Relaxed structures: In3Ga2P4Sb

Films of In3Ga2P4Sb with (11-20) faces were cut to different thicknesses. Each has the bulk's composition, and bare surfaces. Indices refer to the conventional cell of the ordered crystal (R3m). The in-plane lattice was held at the bulk's, and all atoms relaxed.

In3Ga2P4Sb (R3m), relaxed in PBEsol:
{"group": "R3m", "cell": {"a": 4.112, "c": 50.97}, "sites": [["Ga", "3a", 0, 0, 0.6048], ["Ga", "3a", 0, 0, 0.9976], ["In", "3a", 0, 0, 0.208], ["In", "3a", 0, 0, 0.3941], ["In", "3a", 0, 0, 0.7941], ["P", "3a", 0, 0, 0.3442], ["P", "3a", 0, 0, 0.5583], ["P", "3a", 0, 0, 0.7449], ["P", "3a", 0, 0, 0.9511], ["Sb", "3a", 0, 0, 0.153]]}

In3Ga2P4Sb (R3m), relaxed in r2SCAN+SOC:
{"group": "R3m", "cell": {"a": 4.131, "c": 51.145}, "sites": [["Ga", "3a", 0, 0, 0.6046], ["Ga", "3a", 0, 0, 0.9975], ["In", "3a", 0, 0, 0.2079], ["In", "3a", 0, 0, 0.3942], ["In", "3a", 0, 0, 0.7943], ["P", "3a", 0, 0, 0.3443], ["P", "3a", 0, 0, 0.5582], ["P", "3a", 0, 0, 0.745], ["P", "3a", 0, 0, 0.9511], ["Sb", "3a", 0, 0, 0.1529]]}

The (11-20) surface of In3Ga2P4Sb (R3m), 4.1 Å film, relaxed in r2SCAN:
20
Lattice="17.2242 -0.0016 0 -0.9905 7.0875 0 0 0 15.0564" pbc="T T F"
Sb 7.304 4.479 5.816
P 4.183 1.358 6.238
P 11.501 0.506 6.295
P 14.323 3.123 6.591
P 0.009 5.676 6.572
In 9.686 5.338 7.084
Ga 13.557 1.022 7.23
In 6.405 2.166 7.165
In 2.31 6.356 7.345
Ga 16.445 3.634 7.352
Ga 16.94 0.09 7.705
In 2.806 2.812 7.711
Ga 13.062 4.566 7.826
In 5.909 5.71 7.891
In 10.181 1.794 7.973
P 0.504 2.132 8.485
P 13.828 6.667 8.465
P 11.005 4.049 8.762
P 3.688 4.901 8.818
Sb 7.799 0.935 9.24

The (11-20) surface of In3Ga2P4Sb (R3m), 4.1 Å film, relaxed in PBEsol:
20
Lattice="17.1549 0.0002 0 -0.9857 7.0536 0 0 0 15.0564" pbc="T T F"
Sb 7.287 4.441 5.823
P 4.164 1.365 6.233
P 11.459 0.488 6.279
P 0.008 5.658 6.54
P 14.267 3.108 6.556
In 9.645 5.308 7.11
Ga 13.506 1.015 7.237
In 6.37 2.16 7.192
Ga 16.38 3.624 7.349
In 2.295 6.338 7.346
Ga 16.873 0.097 7.707
In 2.788 2.812 7.711
Ga 13.013 4.541 7.82
In 10.138 1.781 7.946
In 5.877 5.687 7.864
P 0.501 2.131 8.516
P 13.774 6.635 8.5
P 10.966 4.015 8.777
P 3.671 4.892 8.823
Sb 7.78 0.915 9.233

The (11-20) surface of In3Ga2P4Sb (R3m), 4.1 Å film, relaxed in r2SCAN+SOC:
20
Lattice="17.2137 -0.0026 0 -0.9903 7.086 0 0 0 15.0564" pbc="T T F"
Sb 7.3 4.476 5.817
P 4.18 1.358 6.239
P 11.492 0.504 6.294
P 14.313 3.123 6.59
P 0.008 5.676 6.571
In 9.68 5.336 7.085
Ga 13.549 1.021 7.229
In 6.402 2.163 7.165
In 2.309 6.355 7.344
Ga 16.435 3.634 7.35
Ga 16.93 0.091 7.706
In 2.804 2.812 7.712
Ga 13.053 4.564 7.827
In 5.907 5.706 7.891
In 10.175 1.793 7.972
P 0.503 2.133 8.486
P 13.818 6.666 8.466
P 10.997 4.047 8.762
P 3.685 4.901 8.818
Sb 7.795 0.933 9.24

The (11-20) surface of In3Ga2P4Sb (R3m), 6.2 Å film, relaxed in r2SCAN:
30
Lattice="17.2242 -0.0016 0 -0.9905 7.0875 0 0 0 17.1127" pbc="T T F"
Sb 7.146 4.751 5.883
P 3.818 1.706 6.241
P 11.553 0.491 6.263
P 14.246 3.175 6.495
P -0.24 5.885 6.485
In 6.267 2.2 6.602
In 9.81 5.208 6.746
In 2.202 6.434 6.853
Ga 13.701 0.941 6.992
Ga 16.447 3.67 7.039
Sb 7.835 0.946 8.556
In 10.659 1.347 8.556
P 0.421 2.257 8.556
In 3.004 2.594 8.556
P 11.064 3.885 8.556
Ga 13.438 4.181 8.556
P 3.594 5.099 8.556
In 6.194 5.311 8.556
P 13.845 6.62 8.556
Ga 16.223 6.901 8.556
Ga 13.701 0.941 10.121
Ga 16.447 3.67 10.074
In 2.202 6.434 10.26
In 9.81 5.208 10.367
In 6.267 2.2 10.511
P 14.246 3.175 10.617
P -0.24 5.885 10.627
P 11.553 0.491 10.85
P 3.818 1.706 10.871
Sb 7.146 4.751 11.23

The (11-20) surface of In3Ga2P4Sb (R3m), 6.2 Å film, relaxed in PBEsol:
30
Lattice="17.1549 0.0002 0 -0.9857 7.0536 0 0 0 17.1127" pbc="T T F"
Sb 7.113 4.733 5.898
P 3.804 1.711 6.243
P 11.499 0.496 6.255
P 14.178 3.17 6.485
P -0.246 5.87 6.477
In 6.249 2.188 6.634
In 9.764 5.19 6.77
In 2.189 6.415 6.872
Ga 13.645 0.939 7.005
Ga 16.378 3.66 7.052
Sb 7.823 0.909 8.556
In 10.637 1.326 8.556
P 0.424 2.242 8.556
In 2.997 2.572 8.556
P 11.025 3.86 8.556
Ga 13.398 4.153 8.556
P 3.578 5.071 8.556
In 6.167 5.248 8.556
P 13.796 6.581 8.556
Ga 16.17 6.866 8.556
Ga 13.645 0.939 10.107
Ga 16.378 3.66 10.061
In 2.189 6.415 10.241
In 9.764 5.19 10.343
In 6.249 2.188 10.478
P 14.178 3.17 10.628
P -0.246 5.87 10.636
P 11.499 0.496 10.858
P 3.804 1.711 10.869
Sb 7.113 4.733 11.215

The (11-20) surface of In3Ga2P4Sb (R3m), 6.2 Å film, relaxed in r2SCAN+SOC:
30
Lattice="17.2137 -0.0026 0 -0.9903 7.086 0 0 0 17.1127" pbc="T T F"
Sb 7.142 4.748 5.882
P 3.814 1.706 6.242
P 11.544 0.49 6.263
P 14.237 3.174 6.495
P -0.239 5.885 6.485
In 6.263 2.198 6.604
In 9.805 5.205 6.747
In 2.201 6.434 6.854
Ga 13.693 0.94 6.991
Ga 16.437 3.669 7.039
Sb 7.831 0.943 8.556
In 10.653 1.345 8.556
P 0.421 2.257 8.556
In 3.001 2.594 8.556
P 11.057 3.883 8.556
Ga 13.43 4.179 8.556
P 3.591 5.098 8.556
In 6.19 5.307 8.556
P 13.836 6.618 8.556
Ga 16.214 6.899 8.556
Ga 13.693 0.94 10.121
Ga 16.437 3.669 10.074
In 2.201 6.434 10.258
In 9.805 5.205 10.366
In 6.263 2.198 10.509
P 14.237 3.174 10.618
P -0.239 5.885 10.628
P 11.544 0.49 10.85
P 3.814 1.706 10.871
Sb 7.142 4.748 11.23

The (11-20) surface of In3Ga2P4Sb (R3m), 8.2 Å film, relaxed in r2SCAN:
40
Lattice="17.2242 -0.0016 0 -0.9905 7.0875 0 0 0 19.169" pbc="T T F"
Sb 7.197 4.723 5.642
P 3.785 1.7 6.182
P 11.581 0.498 6.254
In 6.216 2.288 6.607
P 14.266 3.163 6.603
P -0.275 5.88 6.58
In 9.753 5.256 6.809
In 2.141 6.488 6.99
Ga 13.673 0.953 7.144
Ga 16.433 3.685 7.233
In 6.086 5.442 8.172
In 10.538 1.438 8.393
In 2.985 2.653 8.421
Ga 13.368 4.237 8.526
Sb 7.743 1.022 8.556
P 11.008 3.945 8.588
P 3.556 5.14 8.58
Ga 16.175 6.955 8.553
P 0.422 2.283 8.652
P 13.805 6.654 8.659
P 14.3 3.11 10.51
P -0.073 5.826 10.517
P 11.504 0.401 10.581
Ga 13.863 0.693 10.643
P 4.051 1.596 10.589
Ga 16.671 3.411 10.616
Sb 7.248 4.565 10.613
In 2.489 6.197 10.748
In 10.043 4.982 10.776
In 6.581 1.898 10.997
Ga 16.928 0.141 11.936
Ga 13.178 4.497 12.025
In 2.636 2.945 12.179
In 10.248 1.713 12.36
P 0.221 2.336 12.589
In 5.72 5.832 12.562
P 13.771 6.707 12.566
P 11.085 4.042 12.915
P 3.29 5.244 12.987
Sb 7.692 1.179 13.527

The (11-20) surface of In3Ga2P4Sb (R3m), 8.2 Å film, relaxed in PBEsol:
40
Lattice="17.1549 0.0002 0 -0.9857 7.0536 0 0 0 19.169" pbc="T T F"
Sb 7.175 4.693 5.644
P 3.771 1.7 6.189
P 11.522 0.505 6.255
P 14.204 3.154 6.597
P -0.278 5.859 6.579
In 6.192 2.282 6.651
In 9.701 5.242 6.84
In 2.128 6.468 7.022
Ga 13.61 0.951 7.168
Ga 16.366 3.671 7.257
In 6.063 5.409 8.154
In 10.496 1.429 8.4
In 2.98 2.638 8.428
Ga 13.32 4.214 8.53
Sb 7.714 1.009 8.586
P 10.964 3.925 8.595
P 3.549 5.115 8.589
Ga 16.119 6.921 8.561
P 0.431 2.265 8.664
P 13.753 6.616 8.672
P 14.246 3.089 10.497
P -0.062 5.792 10.505
P 11.457 0.398 10.574
Ga 13.812 0.687 10.639
P 4.042 1.588 10.58
Ga 16.611 3.394 10.608
Sb 7.221 4.536 10.583
In 2.488 6.165 10.741
In 10.003 4.955 10.769
In 6.555 1.882 11.015
Ga 16.859 0.144 11.912
Ga 13.117 4.478 12.001
In 2.621 2.941 12.147
In 10.194 1.715 12.329
In 5.699 5.809 12.518
P 0.215 2.332 12.59
P 13.711 6.68 12.572
P 11.029 4.031 12.914
P 3.278 5.227 12.98
Sb 7.667 1.166 13.525

The (11-20) surface of In3Ga2P4Sb (R3m), 8.2 Å film, relaxed in r2SCAN+SOC:
40
Lattice="17.2137 -0.0026 0 -0.9903 7.086 0 0 0 19.169" pbc="T T F"
Sb 7.193 4.721 5.643
P 3.781 1.7 6.182
P 11.572 0.497 6.254
In 6.211 2.286 6.606
P 14.257 3.163 6.602
P -0.273 5.879 6.58
In 9.749 5.255 6.811
In 2.141 6.487 6.991
Ga 13.664 0.953 7.144
Ga 16.423 3.684 7.233
In 6.083 5.437 8.173
In 10.529 1.438 8.393
In 2.982 2.652 8.422
Ga 13.36 4.235 8.527
Sb 7.737 1.019 8.554
P 11.001 3.943 8.59
P 3.554 5.139 8.581
Ga 16.166 6.952 8.552
P 0.422 2.282 8.652
P 13.796 6.652 8.659
P 14.291 3.109 10.51
P -0.073 5.825 10.517
P 11.496 0.4 10.579
Ga 13.855 0.692 10.642
P 4.049 1.596 10.588
Ga 16.661 3.409 10.617
Sb 7.242 4.562 10.616
In 2.487 6.195 10.747
In 10.034 4.981 10.776
In 6.578 1.894 10.996
Ga 16.918 0.141 11.936
Ga 13.169 4.496 12.025
In 2.636 2.944 12.178
In 10.244 1.712 12.358
P 0.222 2.336 12.589
In 5.716 5.829 12.563
P 13.762 6.706 12.567
P 11.076 4.04 12.915
P 3.286 5.243 12.987
Sb 7.688 1.178 13.526
